Relaxed structures: Ti3Fe2Ga

In Ti3Fe2Ga, every Fe atom was replaced by Co, Ni or Ru. Each began in the structure of Ti3Fe2Ga, and the atoms and the lattice relaxed within its symmetry.

Ti3Fe2Ga (P4/mmm), relaxed in vdW-DF-cx (VASP):
{"group": "P4/mmm", "cell": {"a": 2.915, "c": 9.473}, "sites": [["Fe", "2h", 0.5, 0.5, 0.1545], ["Ga", "1d", 0.5, 0.5, 0.5], ["Ti", "1a", 0, 0, 0], ["Ti", "2g", 0, 0, 0.3088]]}

Ti3Fe2Ga (P4/mmm), relaxed in MS-B86bl (VASP):
{"group": "P4/mmm", "cell": {"a": 2.945, "c": 9.522}, "sites": [["Fe", "2h", 0.5, 0.5, 0.1545], ["Ga", "1d", 0.5, 0.5, 0.5], ["Ti", "1a", 0, 0, 0], ["Ti", "2g", 0, 0, 0.3099]]}

Ti3Fe2Ga (P4/mmm), relaxed in HSE06 (our DFT code):
{"group": "P4/mmm", "cell": {"a": 2.94, "c": 9.393}, "sites": [["Fe", "2h", 0.5, 0.5, 0.1547], ["Ga", "1d", 0.5, 0.5, 0.5], ["Ti", "1a", 0, 0, 0], ["Ti", "2g", 0, 0, 0.3106]]}

Ti3Fe2Ga (P4/mmm), relaxed in LDA (SIESTA):
{"group": "P4/mmm", "cell": {"a": 2.887, "c": 9.353}, "sites": [["Fe", "2h", 0.5, 0.5, 0.1551], ["Ga", "1d", 0.5, 0.5, 0.5], ["Ti", "1a", 0, 0, 0], ["Ti", "2g", 0, 0, 0.3089]]}

Ti3Co2Ga (P4/mmm), relaxed in PBEsol (our DFT code):
{"group": "P4/mmm", "cell": {"a": 2.807, "c": 10.298}, "sites": [["Co", "2h", 0.5, 0.5, 0.1442], ["Ga", "1d", 0.5, 0.5, 0.5], ["Ti", "1a", 0, 0, 0], ["Ti", "2g", 0, 0, 0.3064]]}

Ti3Co2Ga (P4/mmm), relaxed in vdW-DF-cx (VASP):
{"group": "P4/mmm", "cell": {"a": 2.807, "c": 10.323}, "sites": [["Co", "2h", 0.5, 0.5, 0.144], ["Ga", "1d", 0.5, 0.5, 0.5], ["Ti", "1a", 0, 0, 0], ["Ti", "2g", 0, 0, 0.3064]]}

Ti3Co2Ga (P4/mmm), relaxed in MS-B86bl (VASP):
{"group": "P4/mmm", "cell": {"a": 2.822, "c": 10.452}, "sites": [["Co", "2h", 0.5, 0.5, 0.1428], ["Ga", "1d", 0.5, 0.5, 0.5], ["Ti", "1a", 0, 0, 0], ["Ti", "2g", 0, 0, 0.307]]}

Ti3Co2Ga (P4/mmm), relaxed in HSE06 (our DFT code):
{"group": "P4/mmm", "cell": {"a": 2.801, "c": 10.493}, "sites": [["Co", "2h", 0.5, 0.5, 0.1394], ["Ga", "1d", 0.5, 0.5, 0.5], ["Ti", "1a", 0, 0, 0], ["Ti", "2g", 0, 0, 0.3061]]}

Ti3Co2Ga (P4/mmm), relaxed in LDA (SIESTA):
{"group": "P4/mmm", "cell": {"a": 2.778, "c": 10.188}, "sites": [["Co", "2h", 0.5, 0.5, 0.1444], ["Ga", "1d", 0.5, 0.5, 0.5], ["Ti", "1a", 0, 0, 0], ["Ti", "2g", 0, 0, 0.3061]]}

Ti3Ni2Ga (P4/mmm), relaxed in PBEsol (our DFT code):
{"group": "P4/mmm", "cell": {"a": 2.852, "c": 10.187}, "sites": [["Ga", "1d", 0.5, 0.5, 0.5], ["Ni", "2h", 0.5, 0.5, 0.1446], ["Ti", "1a", 0, 0, 0], ["Ti", "2g", 0, 0, 0.3135]]}

Ti3Ni2Ga (P4/mmm), relaxed in vdW-DF-cx (VASP):
{"group": "P4/mmm", "cell": {"a": 2.856, "c": 10.206}, "sites": [["Ga", "1d", 0.5, 0.5, 0.5], ["Ni", "2h", 0.5, 0.5, 0.1449], ["Ti", "1a", 0, 0, 0], ["Ti", "2g", 0, 0, 0.3138]]}

Ti3Ni2Ga (P4/mmm), relaxed in MS-B86bl (VASP):
{"group": "P4/mmm", "cell": {"a": 2.888, "c": 10.203}, "sites": [["Ga", "1d", 0.5, 0.5, 0.5], ["Ni", "2h", 0.5, 0.5, 0.1431], ["Ti", "1a", 0, 0, 0], ["Ti", "2g", 0, 0, 0.3125]]}

Ti3Ni2Ga (P4/mmm), relaxed in HSE06 (our DFT code):
{"group": "P4/mmm", "cell": {"a": 2.872, "c": 10.281}, "sites": [["Ga", "1d", 0.5, 0.5, 0.5], ["Ni", "2h", 0.5, 0.5, 0.1377], ["Ti", "1a", 0, 0, 0], ["Ti", "2g", 0, 0, 0.3117]]}

Ti3Ni2Ga (P4/mmm), relaxed in LDA (SIESTA):
{"group": "P4/mmm", "cell": {"a": 2.822, "c": 10.054}, "sites": [["Ga", "1d", 0.5, 0.5, 0.5], ["Ni", "2h", 0.5, 0.5, 0.1443], ["Ti", "1a", 0, 0, 0], ["Ti", "2g", 0, 0, 0.3132]]}

Ti3Ru2Ga (P4/mmm), relaxed in PBEsol (our DFT code):
{"group": "P4/mmm", "cell": {"a": 3.077, "c": 9.18}, "sites": [["Ga", "1d", 0.5, 0.5, 0.5], ["Ru", "2h", 0.5, 0.5, 0.1653], ["Ti", "1a", 0, 0, 0], ["Ti", "2g", 0, 0, 0.3232]]}

Ti3Ru2Ga (P4/mmm), relaxed in vdW-DF-cx (VASP):
{"group": "P4/mmm", "cell": {"a": 3.082, "c": 9.19}, "sites": [["Ga", "1d", 0.5, 0.5, 0.5], ["Ru", "2h", 0.5, 0.5, 0.1652], ["Ti", "1a", 0, 0, 0], ["Ti", "2g", 0, 0, 0.3234]]}

Ti3Ru2Ga (P4/mmm), relaxed in MS-B86bl (VASP):
{"group": "P4/mmm", "cell": {"a": 3.099, "c": 9.281}, "sites": [["Ga", "1d", 0.5, 0.5, 0.5], ["Ru", "2h", 0.5, 0.5, 0.1648], ["Ti", "1a", 0, 0, 0], ["Ti", "2g", 0, 0, 0.3232]]}

Ti3Ru2Ga (P4/mmm), relaxed in HSE06 (our DFT code):
{"group": "P4/mmm", "cell": {"a": 3.086, "c": 9.206}, "sites": [["Ga", "1d", 0.5, 0.5, 0.5], ["Ru", "2h", 0.5, 0.5, 0.1648], ["Ti", "1a", 0, 0, 0], ["Ti", "2g", 0, 0, 0.3226]]}

Ti3Ru2Ga (P4/mmm), relaxed in LDA (SIESTA):
{"group": "P4/mmm", "cell": {"a": 3.059, "c": 9.107}, "sites": [["Ga", "1d", 0.5, 0.5, 0.5], ["Ru", "2h", 0.5, 0.5, 0.1654], ["Ti", "1a", 0, 0, 0], ["Ti", "2g", 0, 0, 0.3236]]}

Ti3Ru2Ga (P4/mmm), held on the lattice of Ti3Fe2Ga, relaxed in r2SCAN (our DFT code):
{"group": "P4/mmm", "cell": {"a": 2.936, "c": 9.483}, "sites": [["Ga", "1d", 0.5, 0.5, 0.5], ["Ru", "2h", 0.5, 0.5, 0.1613], ["Ti", "1a", 0, 0, 0], ["Ti", "2g", 0, 0, 0.3208]]}

Ti3Ru2Ga (P4/mmm), held on the lattice of Ti3Fe2Ga, relaxed in PBEsol (our DFT code):
{"group": "P4/mmm", "cell": {"a": 2.913, "c": 9.445}, "sites": [["Ga", "1d", 0.5, 0.5, 0.5], ["Ru", "2h", 0.5, 0.5, 0.1611], ["Ti", "1a", 0, 0, 0], ["Ti", "2g", 0, 0, 0.3206]]}

Ti3Ru2Ga (P4/mmm), held on the lattice of Ti3Fe2Ga, relaxed in vdW-DF-cx (VASP):
{"group": "P4/mmm", "cell": {"a": 2.915, "c": 9.472}, "sites": [["Ga", "1d", 0.5, 0.5, 0.5], ["Ru", "2h", 0.5, 0.5, 0.1609], ["Ti", "1a", 0, 0, 0], ["Ti", "2g", 0, 0, 0.3207]]}

Ti3Ru2Ga (P4/mmm), held on the lattice of Ti3Fe2Ga, relaxed in MS-B86bl (VASP):
{"group": "P4/mmm", "cell": {"a": 2.945, "c": 9.523}, "sites": [["Ga", "1d", 0.5, 0.5, 0.5], ["Ru", "2h", 0.5, 0.5, 0.161], ["Ti", "1a", 0, 0, 0], ["Ti", "2g", 0, 0, 0.3207]]}

Ti3Ru2Ga (P4/mmm), held on the lattice of Ti3Fe2Ga, relaxed in HSE06 (our DFT code):
{"group": "P4/mmm", "cell": {"a": 2.94, "c": 9.395}, "sites": [["Ga", "1d", 0.5, 0.5, 0.5], ["Ru", "2h", 0.5, 0.5, 0.1613], ["Ti", "1a", 0, 0, 0], ["Ti", "2g", 0, 0, 0.3206]]}

Ti3Ru2Ga (P4/mmm), held on the lattice of Ti3Fe2Ga, relaxed in LDA (SIESTA):
{"group": "P4/mmm", "cell": {"a": 2.887, "c": 9.352}, "sites": [["Ga", "1d", 0.5, 0.5, 0.5], ["Ru", "2h", 0.5, 0.5, 0.1613], ["Ti", "1a", 0, 0, 0], ["Ti", "2g", 0, 0, 0.3216]]}
